Relaxed structures: Pt3CuAl4

The amount of Cd in Pt3CuAl4 was varied, by putting it in place of one Al atom (next to 2 Cu and 5 Pt) in cells of 32, 16 and 8 atoms. In each cell the atoms and the lattice relaxed.

Pt3CuAl4 (R3), relaxed in MS2 (GPAW):
{"group": "R3", "cell": {"a": 6.852, "c": 8.385}, "sites": [["Al", "3a", 0, 0, 0.1548], ["Al", "9b", 0.039, 0.2709, 0.6151], ["Cu", "3a", 0, 0, 0.8481], ["Pt", "9b", 0.0945, 0.7018, 0.0506]]}

Cd substituting for Al (next to 2 Cu and 5 Pt) in Pt3CuAl4 (R3), 6.25% Cd, relaxed in PBE (VASP):
32
Lattice="6.9051 4.0448 -2.8268 6.8875 -4.0051 2.8399 -0.0256 -8.0669 -2.8574" pbc="T T T"
Al 6.883 -4.003 -4.331
Al 5.134 -6.256 -3.264
Al 2.775 -4.438 -3.289
Al 9.611 -4.391 -3.273
Al 5.804 -1.381 -3.296
Pt 7.513 -5.766 -2.499
Pt 7.955 -2.454 -2.468
Pt 4.471 -8.626 -2.405
Pt 11.391 -8.578 -2.411
Pt 0.671 -5.72 -2.444
Pt 5.118 -3.788 -2.403
Pt 11.953 -3.788 -2.392
Pt 4.287 0.416 -2.333
Al 6.842 -8.057 -1.517
Al 3.447 -1.997 -1.522
Al 10.343 -1.976 -1.473
Cu 3.422 -6.068 -1.279
Cu 10.377 -6.122 -1.331
Cu 6.903 0.028 -1.287
Al 5.142 -10.273 -0.473
Al 5.835 -5.445 -0.455
Al 6.239 -2.355 -0.456
Al 2.38 0.635 -0.469
Al 9.284 0.644 -0.462
Cd 8.627 -4.289 -0.441
Al 1.766 -4.238 -0.447
Al 13.14 -2.326 -0.441
Pt 4.179 -3.673 0.426
Pt 1.684 -1.767 0.406
Pt 8.569 -1.684 0.434
Pt 7.915 -6.755 0.46
Cu 6.819 -3.985 1.616

Cd substituting for Al (next to 2 Cu and 5 Pt) in Pt3CuAl4 (R3), 12.5% Cd, relaxed in PBE (VASP):
16
Lattice="-6.9115 -0.032 -0.0114 3.4279 -6.0948 -0.002 -3.4557 -2.0456 5.6776" pbc="T T T"
Pt -5.252 -1.735 0.416
Pt -2.594 -3.713 0.452
Pt -2.415 -0.699 0.47
Al -3.494 -6.094 1.33
Cu -0.069 -4.102 1.646
Al -4.564 -3.468 2.329
Al -0.744 -6.485 2.403
Al -1.719 -2.245 2.397
Pt -2.44 -4.55 3.213
Pt -6.257 -1.793 3.186
Pt -5.282 -5.914 3.263
Al -6.926 -4.114 4.206
Cu -3.414 -2.107 4.36
Al -4.518 -7.557 5.2
Cd -1.727 -6.368 5.237
Al -4.1 -4.438 5.204

Cd substituting for Al (next to 2 Cu and 5 Pt) in Pt3CuAl4 (R3), 25% Cd, relaxed in PBE (VASP):
8
Lattice="3.4715 2.1532 2.8778 -3.4003 2.0768 2.845 -0.0308 -4.1966 2.8387" pbc="T T T"
Al 0.006 0.024 1.4
Pt 1.038 1.532 3.242
Pt 0.864 -1.781 3.25
Pt -1.778 0.341 3.27
Al -1.055 -1.479 5.161
Al -0.625 1.742 5.244
Cd 1.747 -0.153 5.307
Cu -0.035 -0.092 7.372

Cd substituting for Al (next to 2 Cu and 5 Pt) in Pt3CuAl4 (R3), 25% Cd, relaxed in MS2 (GPAW):
8
Lattice="3.433 2.1155 2.8363 -3.3809 2.0512 2.8181 -0.0298 -4.1204 2.7949" pbc="T T T"
Al 0 0.019 1.359
Pt 0.829 -1.725 3.207
Pt -1.754 0.321 3.232
Pt 1.019 1.498 3.206
Al -1.056 -1.432 5.104
Cd 1.721 -0.159 5.24
Al -0.625 1.722 5.189
Cu -0.044 -0.058 7.26
